Crystal record: LaNi2BiAs (P4/nmm)

The starting structure is a calculated one, made by putting other elements into a structure from the Materials Project or the Crystallography Open Database and relaxing it with the learned potential PET-OMat.

How was it computed?
The geometry is from r2SCAN (our DFT code, 500 eV cutoff) under symmetry constraints. Single-point runs followed with the hybrid HSE06 (our DFT code). Values from PBEsol (our DFT code) and the machine-learned potential SevenNet-l3i5 follow a separate relaxation.

Computing times, on virtual CPUs of a shared AMD EPYC server
Method | k-points | One run
r2SCAN (our DFT code) | 7×7×3 | 45 s on 1 CPU
r2SCAN (VASP) | 7×7×3 | not given
PBEsol (our DFT code) | 7×7×3 | 24 s on 1 CPU
v2-sregTM (VASP) | 7×7×3 | not given
r2SCAN (our DFT code, second run) | 7×7×3 | 83 s on 1 CPU
HSE06 (our DFT code) | 7×7×3 | 53 s on 6 CPUs
SevenNet-l3i5 | n/a | under 1 s on 1 CPU
PBEsol+DMFT (w2dynamics) | 8×8×4 | not given
One run is the wall time to compute the 10-atom cell from scratch, at fixed geometry with those k-points, plus any analysis of its bands, orbitals and charges, which differs between methods. DMFT's k-points and times are for primitive cells, which can have fewer atoms, and one run covers its bands and all the iterations of its loop.

The properties listed below are for a state with no moment on Ni. HSE06 tends to make a metal's bands too wide and its moments too large, so a GGA is often nearer to measurement. The density of states is a broadened average over interpolated bands, and can be 20% or more from the value at the Fermi level itself.

Where are the atoms?
{"space_group": "P4/nmm (No. 129, origin choice 1)", "abc_angstrom": [4.466, 4.466, 9.805], "angles": [90, 90, 90], "sites": [["Ni", "2a", 0, 0, 0], ["Ni", "2c", 0, 0.5, 0.4072], ["As", "2b", 0, 0, 0.5], ["La", "2c", 0.5, 0, 0.2656], ["Bi", "2c", 0, 0.5, 0.1358]]}

What is known of its stability?
At 0 K, PBEsol finds it unstable, with imaginary vibration at the zone centre (down to 30i cm⁻¹).

What does the calculation predict?
Method | Formation energy (eV/atom) | Volume per atom (Å³) | Density of states at E_F (states/eV per atom) | Highest phonon at Γ (cm⁻¹)
r2SCAN | −0.675 | 19.55 | 0.45 | n/a
HSE06 | n/a | n/a | 0.34 | n/a
PBEsol | −0.666 | 18.97 | 0.44 | 246
SevenNet-l3i5 | −0.641 | 19.88 | n/a | 230

It has no band gap in r2SCAN. It has none in HSE06 either. With 10×10×4 k-points in place of 7×7×3, r2SCAN gives a density of states at E_F of 0.40 states/eV per atom. Dynamical mean-field theory (PBEsol+DMFT in w2dynamics; U = 8.5 eV and J = 0.93 eV on Ni d; a static U of 2 eV on As p; no 4f states) describes the paramagnet at 600 K. Such results depend on U and J, and some true Mott insulators stay metals. The paramagnet is a Fermi liquid. It has a mass enhancement of 1.2 and no large unscreened d moment.